Computed properties of NbWSi4 (Amm2)

NbWSi4 was modelled from TiWSi4 (Amm2; itself made from TiSi2 by substitution) by replacing Ti by Nb.

The geometry is from PBE (VASP, 500 eV cutoff) under symmetry constraints. Values from the machine-learned potential PET-OMat-S follow a separate relaxation.

Computing times, on virtual CPUs of a shared server
Method | k-points | One run
PBE (VASP) | 11×10×11 | 2.5 min on 4 CPUs
PET-OMat-S | n/a | under 1 s on 1 CPU
One run is the wall time to compute the 6-atom cell from scratch, at fixed geometry with those k-points, plus any analysis of its bands, orbitals and charges, which differs between methods.

A machine-learned potential finds that this structure, once disturbed, distorts and gains at least 10 meV per atom. The density of states is a broadened average over interpolated bands, and can be 20% or more from the value at the Fermi level itself.

The crystal is orthorhombic (Amm2). Its primitive cell in POSCAR format:
NbWSi4
1.0
-3.2907 0 0
0 -4.133 0
1.6453 0 6.3797
Si Nb W
4 1 1
Direct
0.4329 0.5 0.8657
0.559 0 0.1179
0.7674 0.5 0.5348
0.2419 0 0.4838
0.1004 0.5 0.2008
0.8985 0 0.7969

At 0 K, PET-OMat-S finds it unstable, with imaginary vibration in a supercell of 24 atoms (down to 74i cm⁻¹).

Property | PBE | PET-OMat-S
Formation energy (eV/atom) | −0.166 | −0.202
Volume per atom (Å³) | 14.46 | 14.46
Bulk modulus (GPa) | n/a | 172
Density of states at E_F (states/eV per atom) | 0.61 | n/a

It has no band gap in PBE, and the states at the Fermi level are mainly Nb d and W d.